Bi3SbS4F4 (Pm)

This crystal was built from BiSF (Pnma) by replacing 25% of the Bi by Sb in an ordered pattern.

Method
We optimised the atoms and lattice with plane-wave r2SCAN+D3(BJ) in our DFT code, keeping the symmetry. For comparison we relaxed it with the hybrid HSE06+D3(BJ) (our DFT code) and rVV10 (our DFT code).

Computing times, on virtual CPUs of a shared AMD EPYC server
Method | k-points | One run
r2SCAN+D3(BJ) (our DFT code) | 4×7×3 | 80 s on 1 CPU
rVV10 (our DFT code) | 4×7×3 | 59 s on 1 CPU
DD-RSH-CAM (VASP) | 2×4×2 | not given
HSE06+D3(BJ) (our DFT code) | 3×4×2 | 1.7 min on 1 CPU
One run is the wall time to compute the 12-atom cell from scratch, at fixed geometry with those k-points, plus any analysis of its bands, orbitals and charges, which differs between methods. One run of DD-RSH-CAM (VASP) leaves out the run for its permittivity. Semilocal runs correct the energies, forces and stresses of HSE06+D3(BJ) (our DFT code) for a coarse k-mesh, and a single run's time leaves them out.

Spin-orbit coupling is left out of the properties listed below, though the crystal holds Bi and Sb. The formation energy's elemental references include the S8 molecule. HSE06+D3(BJ) (our DFT code): In tests on layered crystals, this functional made a layer's own lattice about 1% too small, and put the layers about 3% too close. The HSE06+D3(BJ) k-mesh is coarse, which can put its gap about 0.05 eV off.

Structure
Monoclinic, Pm (No. 6), with a = 6.724 Å, b = 3.887 Å, c = 8.582 Å, β = 90.0°
F 1b (0.643, 1/2, 0.039), 1a (0.379, 0, 0.950), 1a (0.873, 0, 0.550), 1b (0.150, 1/2, 0.455)
S 1b (0.534, 1/2, 0.674), 1a (0.477, 0, 0.334), 1a (0.972, 0, 0.169), 1b (0.038, 1/2, 0.821)
Sb 1b (0.717, 1/2, 0.424)
Bi 1a (0.237, 0, 0.592), 1a (0.749, 0, 0.909), 1b (0.232, 1/2, 0.085)

Properties
Property | Method and value
Band gap (eV) | r2SCAN+D3(BJ) gives 1.96, HSE06+D3(BJ) gives 2.36, rVV10 gives 1.58
Formation energy (eV/atom) | r2SCAN+D3(BJ) gives −1.409, HSE06+D3(BJ) gives −1.342, rVV10 gives −1.388
Volume per atom (Å³) | r2SCAN+D3(BJ) gives 18.69, HSE06+D3(BJ) gives 17.98, rVV10 gives 19.47
Harmonic-mean electron mass (m_e) | r2SCAN+D3(BJ) gives 0.519, HSE06+D3(BJ) gives 0.512, rVV10 gives 0.511

In r2SCAN+D3(BJ) the gap is nearly direct; the valence edge is mainly S p; the conduction edge is mainly Sb p and Bi p.

Stability
At 0 K, r2SCAN+D3(BJ) finds it unstable, with imaginary vibration at the zone centre (down to 72i cm⁻¹).